Crystal record: TiPd5 (Cmmm)

The starting structure is a calculated one, made by putting other elements into a structure from the Materials Project or the Crystallography Open Database and relaxing it with the learned potential PET-OMat.

How was it computed?
Structure relaxed by r2SCAN in our DFT code. Also run on that structure: PBEsol+SOC (VASP). Relaxed separately: the hybrid HSE06 (our DFT code) and PBEsol (our DFT code).

Computing times, on virtual CPUs of a shared AMD EPYC server
Method | k-points | One run
r2SCAN (our DFT code) | 10×10×10 | 1.8 min on 1 CPU
r2SCAN (VASP) | 10×10×10 | not given
PBEsol (our DFT code) | 10×10×10 | 56 s on 1 CPU
PBEsol+SOC (VASP) | 10×10×10 | not given
r2SCAN (our DFT code, second run) | 10×10×10 | 68 s on 1 CPU
mBEEF (VASP) | 10×10×10 | not given
HSE06 (our DFT code) | 8×8×8 | 1.9 min on 8 CPUs
One run is the wall time to compute the 6-atom cell from scratch, at fixed geometry with those k-points, plus any analysis of its bands, orbitals and charges, which differs between methods.

HSE06 tends to make a metal's bands too wide and its moments too large, so a GGA is often nearer to measurement. The density of states is a broadened average over interpolated bands, and can be 20% or more from the value at the Fermi level itself.

Where are the atoms?
The crystal is orthorhombic (Cmmm). Its primitive cell in extended XYZ format, in Å:
6
Lattice="1.956 -5.7687 0 1.956 5.7687 0 0 0 3.9458" pbc="T T T"
Ti 0 0 0
Pd 1.956 0 1.973
Pd 1.956 -1.855 0
Pd 1.956 1.855 0
Pd 1.956 -3.877 1.973
Pd 1.956 3.877 1.973

What is known of its stability?
At 0 K, r2SCAN finds no imaginary vibration at the zone centre.

What does the calculation predict?
Property | Method and value
Formation energy (eV/atom) | r2SCAN gives −0.502, HSE06 gives −0.604, PBEsol gives −0.500
Volume per atom (Å³) | r2SCAN gives 14.84, HSE06 gives 14.81, PBEsol gives 14.51
Bulk modulus (GPa) | PBEsol gives 203
Density of states at E_F (states/eV per atom) | r2SCAN gives 0.50, HSE06 gives 0.27, PBEsol gives 0.58, PBEsol+SOC gives 0.59
Shear modulus (GPa) | PBEsol gives 78
Debye temperature from elasticity (K) | PBEsol gives 364

It has no band gap in r2SCAN, and the states at the Fermi level are mainly Pd d. It has none in HSE06 either. The force field EAM disagrees on the shear modulus, giving 37 GPa.